Relaxed structures: Li2ZnSnO4

The amount of Mg in Li2ZnSnO4 was varied, by putting it in place of one Li atom in cells of 32 and 16 atoms. In each cell the atoms and the lattice relaxed.

Li2ZnSnO4 (C2/m), relaxed in PBE (VASP):
{"group": "C2/m", "cell": {"a": 10.111, "b": 3.122, "c": 5.342, "beta": 101.53}, "sites": [["Li", "4i", 0.2484, 0, 0.2809], ["O", "4i", 0.117, 0, 0.8852], ["O", "4i", 0.1185, 0.5, 0.3667], ["Sn", "2b", 0, 0.5, 0], ["Zn", "2c", 0, 0, 0.5]]}

Mg substituting for Li in Li2ZnSnO4 (C2/m), 12.5% Mg, relaxed in PBE (VASP):
32
Lattice="-0.9731 3.1486 5.2827 -0.9731 -3.1486 5.2827 10.1763 0 -0.1432" pbc="T T T"
O 8.899 0 0.505
Li 2.309 0 1.446
O 5.988 0 1.893
Zn -0.45 0 2.645
O 8.3 -1.54 3.249
O 8.3 1.54 3.249
O 3.252 0 3.278
Li 1.884 -1.591 3.768
Mg 6.89 0 3.767
Li 1.884 1.591 3.768
O 5.476 -1.493 4.547
O 5.476 1.493 4.547
O 0.315 0 4.658
Sn 4.068 0 5.215
Sn -0.951 -1.585 5.298
Sn -0.951 1.585 5.298
O 7.869 0 5.732
O 2.815 -1.59 5.837
O 2.815 1.59 5.837
Li 6.358 -1.535 6.631
Li 6.358 1.535 6.631
Li 1.261 0 6.743
O 4.959 0 7.125
O -0.144 -1.556 7.225
O -0.144 1.556 7.225
Zn 3.585 -1.56 7.833
Zn 3.585 1.56 7.833
Zn -1.446 0 7.929
O 2.306 0 8.554
Li 5.978 0 8.946
O -0.652 0 9.91
Sn 3.192 0 10.486

Mg substituting for Li in Li2ZnSnO4 (C2/m), 25% Mg, relaxed in PBE (VASP):
16
Lattice="-5.136 1.6663 0.0746 0.921 3.1267 -5.2872 1.0134 -3.2392 -5.3377" pbc="T T T"
Li -0.905 1.582 -9.1
Zn -3.671 1.524 -7.912
O -0.015 1.599 -7.193
Li -1.255 -0.097 -6.808
O -2.836 1.743 -5.928
Sn 0.912 1.522 -5.291
Sn -4.055 0.023 -5.237
O -0.319 -0.078 -4.666
O -0.421 3.069 -4.679
Li -1.894 1.736 -3.792
O -3.36 3.206 -3.292
O -3.288 -0.008 -3.208
Zn 0.461 -0.034 -2.668
O -0.929 1.569 -1.958
Mg -2.316 0.036 -1.37
O -3.748 1.518 -0.625
